Relaxed structures: AgTaO3

A uniaxial stress strained AgTaO3 along [1-100]. Positive strain is tensile. The atoms and the rest of the lattice relaxed, so that the only stress is the imposed one.

AgTaO3 (R-3c), relaxed in r2SCAN+rVV10 (VASP):
{"group": "R-3c", "cell": {"a": 5.51, "c": 13.751}, "sites": [["Ag", "6a", 0, 0, 0.25], ["O", "18e", 0, 0.4383, 0.25], ["Ta", "6b", 0, 0, 0]]}

AgTaO3 (R-3c), +1.5% uniaxial strain along [1-100], relaxed in PBEsol (VASP):
{"group": "C2/c", "cell": {"a": 9.631, "b": 5.457, "c": 5.614, "beta": 125.39}, "sites": [["Ag", "4e", 0, 0.2474, 0.25], ["O", "4e", 0, 0.319, 0.75], ["O", "8f", 0.2154, 0.0327, 0.2471], ["Ta", "4c", 0.25, 0.25, 0]]}

AgTaO3 (R-3c), +3% uniaxial strain along [1-100], relaxed in PBEsol (VASP):
{"group": "C2/c", "cell": {"a": 9.475, "b": 5.474, "c": 5.591, "beta": 124.26}, "sites": [["Ag", "4e", 0, 0.2495, 0.75], ["O", "4e", 0, 0.1819, 0.25], ["O", "8f", 0.2159, 0.4649, 0.7511], ["Ta", "4d", 0.25, 0.25, 0.5]]}

AgTaO3 (R-3c), +4.5% uniaxial strain along [1-100], relaxed in PBEsol (VASP):
{"group": "C2/c", "cell": {"a": 9.421, "b": 5.457, "c": 5.604, "beta": 123.33}, "sites": [["Ag", "4e", 0, 0.2472, 0.75], ["O", "4e", 0, 0.1857, 0.25], ["O", "8f", 0.2175, 0.4619, 0.756], ["Ta", "4d", 0.25, 0.25, 0.5]]}

AgTaO3 (R-3c), +4.5% uniaxial strain along [1-100], relaxed in r2SCAN+rVV10 (VASP):
{"group": "C2/c", "cell": {"a": 9.455, "b": 5.474, "c": 5.607, "beta": 123.05}, "sites": [["Ag", "4e", 0, 0.2465, 0.75], ["O", "4e", 0, 0.1962, 0.25], ["O", "8f", 0.2228, 0.4628, 0.7604], ["Ta", "4d", 0.25, 0.25, 0.5]]}

AgTaO3 (R-3c), +4.5% uniaxial strain along [1-100], other dimensions held, relaxed in PBEsol (VASP):
{"group": "C2/c", "cell": {"a": 9.788, "b": 5.478, "c": 5.669, "beta": 124.61}, "sites": [["Ag", "4e", 0, 0.2511, 0.75], ["O", "4e", 0, 0.1963, 0.25], ["O", "8f", 0.2229, 0.4671, 0.1915], ["Ta", "4d", 0.25, 0.25, 0.5]]}
